Relaxed structures: Mg3ZnSi2O8

In Mg3ZnSi2O8, every Si atom was replaced by Ge or Sn. Each began in the structure of Mg3ZnSi2O8, and the atoms and the lattice relaxed within its symmetry.

Mg3ZnSi2O8 (R-3m), relaxed in r2SCAN:
{"group": "R-3m", "cell": {"a": 5.736, "c": 13.899}, "sites": [["Mg", "9d", 0, 0.5, 0.5], ["O", "6c", 0, 0, 0.2552], ["O", "18h", 0.0188, 0.5094, 0.2512], ["Si", "6c", 0, 0, 0.3746], ["Zn", "3a", 0, 0, 0]]}

Mg3ZnSi2O8 (R-3m), relaxed in PBEsol:
{"group": "R-3m", "cell": {"a": 5.748, "c": 13.915}, "sites": [["Mg", "9d", 0, 0.5, 0.5], ["O", "6c", 0, 0, 0.2547], ["O", "18h", 0.0181, 0.509, 0.2512], ["Si", "6c", 0, 0, 0.3745], ["Zn", "3a", 0, 0, 0]]}

Mg3ZnGe2O8 (R-3m), relaxed in r2SCAN:
{"group": "R-3m", "cell": {"a": 5.865, "c": 14.239}, "sites": [["Ge", "6c", 0, 0, 0.3747], ["Mg", "9d", 0, 0.5, 0.5], ["O", "6c", 0, 0, 0.2498], ["O", "18h", 0.0035, 0.5017, 0.2492], ["Zn", "3a", 0, 0, 0]]}

Mg3ZnSn2O8 (R-3m), relaxed in r2SCAN:
{"group": "R-3m", "cell": {"a": 6.084, "c": 14.833}, "sites": [["Mg", "9d", 0, 0.5, 0.5], ["O", "6c", 0, 0, 0.2423], ["O", "18h", 0.0182, 0.5091, 0.7535], ["Sn", "6c", 0, 0, 0.3749], ["Zn", "3a", 0, 0, 0]]}

Mg3ZnGe2O8 (R-3m), held on the lattice of Mg3ZnSi2O8, relaxed in r2SCAN:
{"group": "R-3m", "cell": {"a": 5.736, "c": 13.899}, "sites": [["Ge", "6c", 0, 0, 0.3749], ["Mg", "9d", 0, 0.5, 0.5], ["O", "6c", 0, 0, 0.2489], ["O", "18h", 0.0015, 0.5008, 0.2487], ["Zn", "3a", 0, 0, 0]]}

Mg3ZnGe2O8 (R-3m), held on the lattice of Mg3ZnSi2O8, relaxed in PBEsol:
{"group": "R-3m", "cell": {"a": 5.748, "c": 13.915}, "sites": [["Ge", "6c", 0, 0, 0.3748], ["Mg", "9d", 0, 0.5, 0.5], ["O", "6c", 0, 0, 0.2485], ["O", "18h", 0.0007, 0.5003, 0.2487], ["Zn", "3a", 0, 0, 0]]}
